Relaxed structures: CrMn3Te4

Films of CrMn3Te4 with (10-10) faces were cut to different thicknesses. Each has the bulk's composition, and bare surfaces. The in-plane lattice was held at the bulk's, and all atoms relaxed.

CrMn3Te4 (P-3m1), spin-polarized, not the ground state, relaxed in PBEsol (GPAW):
{"group": "P-3m1", "cell": {"a": 4.095, "c": 11.437}, "sites": [["Cr", "1a", 0, 0, 0], ["Mn", "1b", 0, 0, 0.5], ["Mn", "2c", 0, 0, 0.2539], ["Te", "2d", "1/3", "2/3", 0.3763], ["Te", "2d", "1/3", "2/3", 0.8754]]}

The (10-10) surface of CrMn3Te4 (P-3m1), 3.6 Å film, spin-polarized, not the ground state, relaxed in PBEsol (GPAW):
8
Lattice="4.0952 0 0 0 11.4377 0 0 0 15.3724" pbc="T T F"
Te 0 4.421 6.388
Te 0 9.893 6.674
Mn 2.048 2.981 7.536
Cr 2.048 0 7.686
Mn 2.048 5.719 7.686
Mn 2.048 8.457 7.836
Te 0 1.545 8.698
Te 0 7.016 8.984

The (10-10) surface of CrMn3Te4 (P-3m1), 7.1 Å film, spin-polarized, not the ground state, relaxed in PBEsol (GPAW):
16
Lattice="4.0952 0 0 0 11.4377 0 0 0 18.9309" pbc="T T F"
Te 0 4.27 6.421
Te 0 10 6.517
Mn 2.048 2.965 7.735
Mn 2.048 5.613 7.712
Mn 2.048 8.62 7.764
Cr 2.048 11.382 7.779
Te 0 1.427 8.78
Te 0 7.117 8.773
Te 2.048 4.321 10.158
Te 2.048 10.011 10.151
Cr 0 0.056 11.152
Mn 0 2.818 11.167
Mn 0 5.825 11.219
Mn 0 8.473 11.195
Te 2.048 1.438 12.414
Te 2.048 7.168 12.51

The (10-10) surface of CrMn3Te4 (P-3m1), 10.7 Å film, spin-polarized, not the ground state, relaxed in PBEsol (GPAW):
24
Lattice="4.0952 0 0 0 11.4377 0 0 0 22.4894" pbc="T T F"
Te 0 4.317 6.397
Te 0 10.005 6.505
Mn 2.048 2.968 7.7
Mn 2.048 5.646 7.689
Mn 2.048 8.602 7.748
Cr 2.048 11.379 7.77
Te 0 7.108 8.83
Te 0 1.412 8.85
Te 2.048 4.292 10.102
Te 2.048 10.004 10.122
Cr 0 0 11.245
Mn 0 5.719 11.245
Mn 0 8.531 11.233
Mn 0 2.906 11.256
Te 2.048 1.434 12.368
Te 2.048 7.145 12.387
Te 0 10.025 13.639
Te 0 4.329 13.659
Cr 2.048 0.059 14.72
Mn 2.048 2.836 14.741
Mn 2.048 5.792 14.801
Mn 2.048 8.47 14.79
Te 0 1.433 15.985
Te 0 7.12 16.092
